Relaxed structures: CoAl3

One point defect at a time was put into CoAl3: Al vacancy (12-fold site); Al vacancy (3-fold site); Co vacancy. The perfect cell has 36 atoms. Its lattice was held, and the atoms relaxed.

CoAl3 (P-3m1), spin-polarized, relaxed in r2SCAN:
{"group": "P-3m1", "cell": {"a": 2.79, "c": 8.285}, "sites": [["Al", "1a", 0, 0, 0], ["Al", "2d", "1/3", "2/3", 0.7216], ["Co", "1b", 0, 0, 0.5]]}

CoAl3 (P-3m1), spin-polarized, relaxed in PBEsol:
{"group": "P-3m1", "cell": {"a": 2.808, "c": 8.192}, "sites": [["Al", "1a", 0, 0, 0], ["Al", "2d", "1/3", "2/3", 0.7187], ["Co", "1b", 0, 0, 0.5]]}

CoAl3 (P-3m1), spin-polarized, relaxed in r2SCAN+rVV10:
{"group": "P-3m1", "cell": {"a": 2.785, "c": 8.274}, "sites": [["Al", "1a", 0, 0, 0], ["Al", "2d", "1/3", "2/3", 0.2784], ["Co", "1b", 0, 0, 0.5]]}

A neutral Al vacancy (12-fold site) in CoAl3 (P-3m1), 36-atom cell, spin-polarized, relaxed in r2SCAN:
{"group": "R-3m", "cell": {"a": 8.37, "c": 24.854}, "sites": [["Al", "6c", 0, 0, 0.3339], ["Al", "18f", 0, 0.3296, 0], ["Al", "18h", 0.1099, 0.5549, 0.2402], ["Al", "18h", 0.1107, 0.2213, 0.9087], ["Al", "18h", 0.111, 0.222, 0.2402], ["Co", "3b", 0, 0, 0.5], ["Co", "6c", 0, 0, 0.1655], ["Co", "18g", 0, 0.3353, 0.5]]}

A neutral Al vacancy (12-fold site) in CoAl3 (P-3m1), 36-atom cell, spin-polarized, relaxed in PBEsol:
{"group": "R-3m", "cell": {"a": 8.424, "c": 24.577}, "sites": [["Al", "6c", 0, 0, 0.334], ["Al", "18f", 0, 0.3287, 0], ["Al", "18h", 0.1098, 0.5549, 0.239], ["Al", "18h", 0.1105, 0.2209, 0.9081], ["Al", "18h", 0.1108, 0.2215, 0.2391], ["Co", "3b", 0, 0, 0.5], ["Co", "6c", 0, 0, 0.1651], ["Co", "18g", 0, 0.3363, 0.5]]}

A neutral Al vacancy (12-fold site) in CoAl3 (P-3m1), 36-atom cell, spin-polarized, relaxed in r2SCAN+rVV10:
{"group": "R-3m", "cell": {"a": 8.355, "c": 24.822}, "sites": [["Al", "6c", 0, 0, 0.3339], ["Al", "18f", 0, 0.3294, 0], ["Al", "18h", 0.1099, 0.555, 0.2402], ["Al", "18h", 0.1106, 0.2211, 0.9087], ["Al", "18h", 0.111, 0.222, 0.2402], ["Co", "3b", 0, 0, 0.5], ["Co", "6c", 0, 0, 0.1656], ["Co", "18g", 0, 0.3353, 0.5]]}

A neutral Al vacancy (3-fold site) in CoAl3 (P-3m1), 36-atom cell, spin-polarized, relaxed in r2SCAN:
{"group": "R3m", "cell": {"a": 8.37, "c": 24.854}, "sites": [["Al", "3a", 0, 0, 0.0171], ["Al", "3a", 0, 0, 0.3527], ["Al", "9b", 0.1082, 0.5541, 0.2014], ["Al", "9b", 0.1087, 0.5543, 0.8724], ["Al", "9b", 0.1097, 0.5549, 0.538], ["Al", "9b", 0.2191, 0.1096, 0.7763], ["Al", "9b", 0.221, 0.4421, 0.1109], ["Al", "9b", 0.2215, 0.1108, 0.1115], ["Al", "18c", 0.0062, 0.3393, 0.3517], ["Co", "9b", 0.1987, 0.0994, 0.611], ["Co", "9b", 0.2188, 0.4376, 0.6112], ["Co", "9b", 0.2219, 0.4438, 0.9459]]}

A neutral Al vacancy (3-fold site) in CoAl3 (P-3m1), 36-atom cell, spin-polarized, relaxed in PBEsol:
{"group": "R3m", "cell": {"a": 8.424, "c": 24.577}, "sites": [["Al", "3a", 0, 0, 0.348], ["Al", "3a", 0, 0, 0.6849], ["Al", "9b", 0.1079, 0.5539, 0.2084], ["Al", "9b", 0.1091, 0.5545, 0.535], ["Al", "9b", 0.11, 0.555, 0.8724], ["Al", "9b", 0.218, 0.109, 0.1093], ["Al", "9b", 0.2209, 0.4418, 0.4441], ["Al", "9b", 0.221, 0.1105, 0.4452], ["Al", "18c", 0.0083, 0.341, 0.6838], ["Co", "9b", 0.199, 0.0995, 0.9441], ["Co", "9b", 0.217, 0.4341, 0.9441], ["Co", "9b", 0.2209, 0.4418, 0.2797]]}

A neutral Al vacancy (3-fold site) in CoAl3 (P-3m1), 36-atom cell, spin-polarized, relaxed in r2SCAN+rVV10:
{"group": "R3m", "cell": {"a": 8.355, "c": 24.822}, "sites": [["Al", "3a", 0, 0, 0.314], ["Al", "3a", 0, 0, 0.6495], ["Al", "9b", 0.1088, 0.5544, 0.8891], ["Al", "9b", 0.1095, 0.219, 0.8904], ["Al", "9b", 0.1108, 0.2215, 0.5551], ["Al", "9b", 0.2207, 0.4415, 0.7986], ["Al", "9b", 0.221, 0.442, 0.1275], ["Al", "9b", 0.2216, 0.4432, 0.4621], ["Al", "18c", 0.0003, 0.3273, 0.9816], ["Co", "9b", 0.0994, 0.1989, 0.0556], ["Co", "9b", 0.1045, 0.5523, 0.3888], ["Co", "9b", 0.1104, 0.5552, 0.0542]]}

A neutral Co vacancy in CoAl3 (P-3m1), 36-atom cell, spin-polarized, relaxed in r2SCAN:
{"group": "R-3m", "cell": {"a": 8.37, "c": 24.854}, "sites": [["Al", "3a", 0, 0, 0], ["Al", "6c", 0, 0, 0.3362], ["Al", "18f", 0, 0.334, 0], ["Al", "18h", 0.1101, 0.2203, 0.5703], ["Al", "18h", 0.1106, 0.5553, 0.9068], ["Al", "18h", 0.1108, 0.2216, 0.9087], ["Co", "6c", 0, 0, 0.1654], ["Co", "18g", 0, 0.3438, 0.5]]}

A neutral Co vacancy in CoAl3 (P-3m1), 36-atom cell, spin-polarized, relaxed in PBEsol:
{"group": "R-3m", "cell": {"a": 8.424, "c": 24.577}, "sites": [["Al", "3a", 0, 0, 0], ["Al", "6c", 0, 0, 0.3367], ["Al", "18f", 0, 0.334, 0], ["Al", "18h", 0.1092, 0.2183, 0.5683], ["Al", "18h", 0.1103, 0.5551, 0.9059], ["Al", "18h", 0.1109, 0.2217, 0.9075], ["Co", "6c", 0, 0, 0.1658], ["Co", "18g", 0, 0.3417, 0.5]]}

A neutral Co vacancy in CoAl3 (P-3m1), 36-atom cell, spin-polarized, relaxed in r2SCAN+rVV10:
{"group": "R-3m", "cell": {"a": 8.355, "c": 24.822}, "sites": [["Al", "3b", 0, 0, 0.5], ["Al", "6c", 0, 0, 0.1638], ["Al", "18g", 0, 0.3341, 0.5], ["Al", "18h", 0.11, 0.22, 0.0701], ["Al", "18h", 0.1107, 0.5554, 0.4068], ["Al", "18h", 0.1108, 0.2216, 0.4088], ["Co", "6c", 0, 0, 0.3346], ["Co", "18f", 0, 0.3439, 0]]}
